Ti2VCN2 (I4mm)

The starting structure is that of TiN (Fm-3m), with 1/3 of the N replaced by C and 1/3 of the Ti replaced by V in one ordered arrangement.

We optimised the atoms and lattice with plane-wave PBEsol, keeping the symmetry. For comparison we relaxed it with the machine-learned potential PET-OMAD-S.

Computing times, on virtual CPUs of a shared Intel Xeon (Granite Rapids) server
Method | k-points | One run
PBEsol | 13×13×13 | 74 s on 1 CPU
r2SCAN | 13×13×13 | 2 min on 1 CPU
PET-OMAD-S | n/a | under 1 s on 1 CPU
One run is the wall time to compute the 6-atom cell from scratch, at fixed geometry with those k-points, plus any analysis of its bands, orbitals and charges, which differs between methods.

The formation energy's elemental references include diamond-cubic C. The plasma energy is the unscreened one, from the bands' slopes on the Fermi surface, which was sampled on a fine grid of its own, and not on the k-mesh. It is not the plasmon's energy, which is shifted by transitions between bands. Among metals that have been measured, Drude fits to optical data mostly come within 10% of such values for simple and noble metals. They are up to about 40% lower for transition metals and their compounds, and lower still for strongly correlated ones. The mean over directions is a root mean square, and can be far from the value in any one direction: here the values in the basal plane and along c differ by a factor of up to 1.8. The product ρλ of resistivity and mean free path follows from the Fermi surface alone, which was sampled on a fine grid of its own, and not on the k-mesh. It assumes one mean free path λ for all electrons, and gives neither ρ nor λ by itself. The smaller it is, the less resistivity a thin film's or wire's surfaces add. As a guide to real films it is rough: among metals that have been measured, fits to resistivity against thickness match it for some, and are larger for most, at times tenfold. The mean over directions is a harmonic one, and can be far from the value in any one direction: here the values in the basal plane and along c differ by a factor of up to 2.7.

Property | Method and value
Formation energy (eV/atom) | PBEsol gives −1.372, PET-OMAD-S gives −1.403
Volume per atom (Å³) | PBEsol gives 9.18, PET-OMAD-S gives 9.18
Drude plasma energy (mean over directions), in eV | PBEsol gives 5.59
Resistivity times mean free path, ρλ (mean over directions), in 10⁻¹⁶ Ω m² | PBEsol gives 7.99

It has no band gap in PBEsol, and the states at the Fermi level are mainly V d and Ti d.

At 0 K, PBEsol finds an imaginary vibration in a supercell of 162 atoms, which may only come from too few k-points.

data_Ti2VCN2
_symmetry_space_group_name_H-M 'I4mm'
_symmetry_Int_Tables_number 107
_cell_length_a 2.959
_cell_length_b 2.959
_cell_length_c 12.586
_cell_angle_alpha 90
_cell_angle_beta 90
_cell_angle_gamma 90
loop_
_atom_site_label
_atom_site_fract_x
_atom_site_fract_y
_atom_site_fract_z
C1 0 0 0.1653
N1 0 0 0.8356
N2 0 0 0.4991
Ti1 0 0 0.6631
Ti2 0 0 0.3323
V1 0 0 0.0046